Monoclinic In5AlAs3PSb2 from first principles

This crystal was built from In5GaP4Sb2 (Pm; itself made from InP by substitution) by replacing Ga by Al, then replacing 75% of the P by As in an ordered pattern.

Method
r2SCAN: meta-GGA DFT (VASP), gave the structure
HSE06: hybrid DFT (VASP), at the r2SCAN geometry
PBEsol: plane-wave DFT (VASP), relaxed for itself

Computing times, on virtual CPUs of a shared Intel Xeon server
Method | k-points | One run
r2SCAN (VASP) | 4×6×3 | 3.5 min on 4 CPUs
PBEsol (VASP) | 4×6×3 | 6.2 min on 1 CPU
MN15 (VASP) | 2×3×2 | 2.6 min on 16 CPUs
HSE06 (VASP) | 2×3×2 | 2.5 min on 16 CPUs
One run is the wall time to compute the 12-atom cell from scratch, at fixed geometry with those k-points, plus any analysis of its bands, orbitals and charges, which differs between methods.

Spin-orbit coupling is left out of the properties listed below, though the crystal holds Sb. The formation energy's elemental references include orthorhombic P.

Structure
Monoclinic, Pm (No. 6), with a = 7.550 Å, b = 4.356 Å, c = 10.668 Å, β = 90.0°
As 1b (0.500, 1/2, 0.7553), 1a (0.001, 0, 0.7600), 1b (0.168, 1/2, 0.0890)
P 1a (0.666, 0, 0.0754)
Al 1b (0.167, 1/2, 0.3194)
In 1a (0.996, 0, 0.0080), 1b (0.504, 1/2, 0.0037), 1a (0.332, 0, 0.6748), 1b (0.835, 1/2, 0.6778), 1a (0.665, 0, 0.3147)
Sb 1b (0.845, 1/2, 0.4127), 1a (0.322, 0, 0.4091)

Al has 1 As at 2.46 and 3 Sb at 2.63 to 2.65 Å.

Properties
Method | Band gap (eV) | Formation energy (eV/atom) | Volume per atom (Å³)
r2SCAN | 0.00 | −0.334 | 29.24
HSE06 | 0.26 | n/a | n/a
PBEsol | 0.00 | −0.155 | 28.91

It has no band gap in r2SCAN.

Stability
At 0 K, the machine-learned potential PET-OMAD-S finds no imaginary vibration in a supercell of 24 atoms.